Relaxed structures: Sr4BiTe2Br

One point defect at a time was put into Sr4BiTe2Br: Br vacancy; Br-on-Te antisite; Br-on-Bi antisite. The perfect cell has 32 atoms. Its lattice was held, and the atoms relaxed.

Sr4BiTe2Br (I4/mmm), relaxed in r2SCAN:
{"group": "I4/mmm", "cell": {"a": 6.671, "c": 13.495}, "sites": [["Bi", "2a", 0, 0, 0], ["Br", "2b", 0, 0, 0.5], ["Sr", "4c", 0, 0.5, 0], ["Sr", "4e", 0, 0, 0.2417], ["Te", "4d", 0, 0.5, 0.25]]}

A neutral Br vacancy in Sr4BiTe2Br (I4/mmm), 32-atom cell, spin-polarized, relaxed in r2SCAN:
{"group": "I4/mmm", "cell": {"a": 9.434, "c": 26.99}, "sites": [["Bi", "4c", 0, 0.5, 0], ["Bi", "4e", 0, 0, 0.2502], ["Br", "2a", 0, 0, 0], ["Br", "4d", 0, 0.5, 0.25], ["Sr", "4e", 0, 0, 0.1294], ["Sr", "4e", 0, 0, 0.3708], ["Sr", "8f", 0.25, 0.25, 0.25], ["Sr", "8g", 0, 0.5, 0.121], ["Sr", "8h", 0.2488, 0.2488, 0], ["Te", "16m", 0.2498, 0.2498, 0.1251]]}

A neutral Br vacancy in Sr4BiTe2Br (I4/mmm), 32-atom cell, spin-polarized, relaxed in PBEsol:
{"group": "I4/mmm", "cell": {"a": 9.305, "c": 26.533}, "sites": [["Bi", "4c", 0, 0.5, 0], ["Bi", "4e", 0, 0, 0.2502], ["Br", "2a", 0, 0, 0], ["Br", "4d", 0, 0.5, 0.25], ["Sr", "4e", 0, 0, 0.1284], ["Sr", "4e", 0, 0, 0.372], ["Sr", "8f", 0.25, 0.25, 0.25], ["Sr", "8g", 0, 0.5, 0.1221], ["Sr", "8h", 0.2487, 0.2487, 0], ["Te", "16m", 0.2498, 0.2498, 0.125]]}

A neutral Br-on-Te antisite in Sr4BiTe2Br (I4/mmm), 32-atom cell, relaxed in r2SCAN:
{"group": "I-42m", "cell": {"a": 9.434, "c": 26.99}, "sites": [["Bi", "8i", 0.248, 0.248, 0.3767], ["Br", "2b", 0, 0, 0.5], ["Br", "8i", 0.2482, 0.2482, 0.6234], ["Sr", "4e", 0, 0, 0.1243], ["Sr", "4e", 0, 0, 0.3718], ["Sr", "8h", 0, 0.5, 0.1248], ["Sr", "8i", 0.2469, 0.2469, 0.9972], ["Sr", "8i", 0.2499, 0.2499, 0.255], ["Te", "2a", 0, 0, 0], ["Te", "4c", 0, 0.5, 0], ["Te", "4d", 0, 0.5, 0.25], ["Te", "4e", 0, 0, 0.2487]]}

A neutral Br-on-Te antisite in Sr4BiTe2Br (I4/mmm), 32-atom cell, relaxed in PBEsol:
{"group": "I-42m", "cell": {"a": 9.305, "c": 26.533}, "sites": [["Bi", "8i", 0.2482, 0.2482, 0.3766], ["Br", "2b", 0, 0, 0.5], ["Br", "8i", 0.2482, 0.2482, 0.6238], ["Sr", "4e", 0, 0, 0.1244], ["Sr", "4e", 0, 0, 0.3723], ["Sr", "8h", 0, 0.5, 0.1249], ["Sr", "8i", 0.2474, 0.2474, 0.9982], ["Sr", "8i", 0.2499, 0.2499, 0.2537], ["Te", "2a", 0, 0, 0], ["Te", "4c", 0, 0.5, 0], ["Te", "4d", 0, 0.5, 0.25], ["Te", "4e", 0, 0, 0.2489]]}

A neutral Br-on-Bi antisite in Sr4BiTe2Br (I4/mmm), 32-atom cell, relaxed in r2SCAN:
{"group": "I4/mmm", "cell": {"a": 9.434, "c": 26.99}, "sites": [["Bi", "2b", 0, 0, 0.5], ["Bi", "4d", 0, 0.5, 0.25], ["Br", "2a", 0, 0, 0], ["Br", "4c", 0, 0.5, 0], ["Br", "4e", 0, 0, 0.25], ["Sr", "4e", 0, 0, 0.1262], ["Sr", "4e", 0, 0, 0.3779], ["Sr", "8f", 0.25, 0.25, 0.25], ["Sr", "8g", 0, 0.5, 0.1291], ["Sr", "8h", 0.2435, 0.2435, 0.5], ["Te", "16m", 0.2471, 0.2471, 0.1225]]}

A neutral Br-on-Bi antisite in Sr4BiTe2Br (I4/mmm), 32-atom cell, relaxed in PBEsol:
{"group": "I4/mmm", "cell": {"a": 9.305, "c": 26.533}, "sites": [["Bi", "2b", 0, 0, 0.5], ["Bi", "4d", 0, 0.5, 0.25], ["Br", "2a", 0, 0, 0], ["Br", "4c", 0, 0.5, 0], ["Br", "4e", 0, 0, 0.25], ["Sr", "4e", 0, 0, 0.126], ["Sr", "4e", 0, 0, 0.377], ["Sr", "8f", 0.25, 0.25, 0.25], ["Sr", "8g", 0, 0.5, 0.128], ["Sr", "8h", 0.2446, 0.2446, 0.5], ["Te", "16m", 0.2473, 0.2473, 0.1229]]}
